Relaxed structures: ZnO

In ZnO, one Zn atom in 16 was replaced by Al, Au or Hg. All runs used one cell of 32 atoms, in which the atoms and the lattice relaxed.

ZnO (F-43m), relaxed in PBE (VASP):
{"group": "F-43m", "cell": {"a": 4.629}, "sites": [["O", "4d", 0.25, 0.25, 0.75], ["Zn", "4b", 0, 0, 0.5]]}

Al substituting for Zn in ZnO (F-43m), 1 in 16, relaxed in PBE (VASP):
{"group": "I-43m", "cell": {"a": 9.247}, "sites": [["Al", "2a", 0, 0, 0], ["O", "8c", 0.1131, 0.1131, 0.8869], ["O", "24g", 0.1251, 0.374, 0.626], ["Zn", "6b", 0, 0, 0.5], ["Zn", "24g", 0.0008, 0.2499, 0.2499]]}

Au substituting for Zn in ZnO (F-43m), 1 in 16, spin-polarized, relaxed in PBE (VASP):
{"group": "Fmm2", "cell": {"a": 13.183, "b": 13.335, "c": 9.188}, "sites": [["Au", "4a", 0, 0, 0.4337], ["O", "8c", 0, 0.1214, 0.8778], ["O", "8c", 0, 0.1487, 0.374], ["O", "8d", 0.1237, 0, 0.1322], ["O", "8d", 0.1317, 0, 0.6304], ["O", "16e", 0.1267, 0.2496, 0.1302], ["O", "16e", 0.2471, 0.1253, 0.8798], ["Zn", "4a", 0, 0, 0.0045], ["Zn", "8b", 0.25, 0.25, 0.0018], ["Zn", "8c", 0, 0.2386, 0.013], ["Zn", "8d", 0.2482, 0, 0.0022], ["Zn", "16e", 0.1231, 0.1232, 0.7491], ["Zn", "16e", 0.1298, 0.1264, 0.2542]]}

Hg substituting for Zn in ZnO (F-43m), 1 in 16, relaxed in PBE (VASP):
{"group": "I-43m", "cell": {"a": 9.334}, "sites": [["Hg", "2a", 0, 0, 0], ["O", "8c", 0.1403, 0.1403, 0.8597], ["O", "24g", 0.1231, 0.1231, 0.3743], ["Zn", "6b", 0, 0, 0.5], ["Zn", "24g", 0.0014, 0.2535, 0.2535]]}
